V2Ni2GeSi (P4mm)

This crystal was derived from Nb2Ni2GeSi (P4mm) by replacing Nb by V.

The geometry is from r2SCAN (our DFT code, 500 eV cutoff) under symmetry constraints. Values from PBEsol (our DFT code) follow a separate relaxation.

Computing times, on virtual CPUs of a shared AMD EPYC server
Method | k-points | One run
r2SCAN (our DFT code) | 11×11×6 | 62 s on 1 CPU
PBEsol (our DFT code) | 11×11×6 | 41 s on 1 CPU
r2SCAN+rVV10 (our DFT code) | 11×11×6 | 51 s on 1 CPU
r2SCAN-L (VASP) | 11×11×6 | not given
HSE06 (our DFT code) | 9×9×5 | 64 s on 4 CPUs
RPA@r2SCAN (VASP) | n/a | not given
PBEsol+DMFT (w2dynamics) | 14×14×8 | not given
One run is the wall time to compute the 6-atom cell from scratch, at fixed geometry with those k-points, plus any analysis of its bands, orbitals and charges, which differs between methods. The RPA's time for a cell covers about twenty starts of its program, on the primitive cell and several k-meshes, which count as one run. DMFT's k-points and times are for primitive cells, which can have fewer atoms, and one run covers its bands and all the iterations of its loop.

The properties listed below are for a state with no moment on Ni. The plasma energy is the unscreened one, from the bands' slopes on the Fermi surface, which was sampled on a fine grid of its own, and not on the k-mesh. It is not the plasmon's energy, which is shifted by transitions between bands. Among metals that have been measured, Drude fits to optical data mostly come within 10% of such values for simple and noble metals. They are up to about 40% lower for transition metals and their compounds, and lower still for strongly correlated ones. The mean over directions is a root mean square, and can be far from the value in any one direction: here the values in the basal plane and along c differ by a factor of up to 1.6. The resistivity is only the part that phonons cause in a perfect, ordered crystal, by the Boltzmann equation with harmonic phonons and no thermal expansion. In tests, half of 74 compounds measured 1.1 to 2 times r2SCAN's value, or 1.2 to 2.1 times PBEsol's, in part from their defects. A quarter measured more, carbides often several times as much, and a few about a third less than was computed. The mean over directions is the inverse of the mean conductivity, and is near a polycrystal's value.

Tetragonal, P4mm (No. 99), with a = 3.454 Å, c = 6.283 Å
Si 1b (1/2, 1/2, 0.890)
Ni 2c (0, 1/2, 0.654)
Ge 1a (0, 0, 0.397)
V 1a (0, 0, 0.002), 1b (1/2, 1/2, 0.276)

Property | Method and value
Formation energy (eV/atom) | r2SCAN gives −0.411, PBEsol gives −0.455
Volume per atom (Å³) | r2SCAN gives 12.50, PBEsol gives 12.36
Resistivity from phonons at 300 K (mean over directions), in μΩ cm | r2SCAN gives 34.2, PBEsol gives 33.6
Drude plasma energy (mean over directions), in eV | r2SCAN gives 3.52, PBEsol gives 3.37

It has no band gap in r2SCAN, and the states at the Fermi level are mainly V d and Ni d. It has none in HSE06 either. Dynamical mean-field theory (PBEsol+DMFT in w2dynamics; U = 8.5 eV and J = 0.93 eV on Ni d; U = 4.9 eV and J = 0.64 eV on V d) describes the paramagnet at 600 K. Such results depend on U and J. The paramagnet is a Fermi liquid. It has a mass enhancement of 1.4 and no large unscreened d moment.

At 0 K, r2SCAN finds no imaginary vibration in a supercell of 192 atoms. The RPA's numerical error is about 5 meV per atom in a crystal with a clear gap and 15 in one without, or at times three times that, so it doesn't resolve smaller differences. Its formation energies count from magnetic elements whose own energies can be 0.1 to 0.2 eV per atom off. In RPA@r2SCAN (VASP), at the r2SCAN geometry, this crystal's formation energy from the elements is −0.382 eV/atom.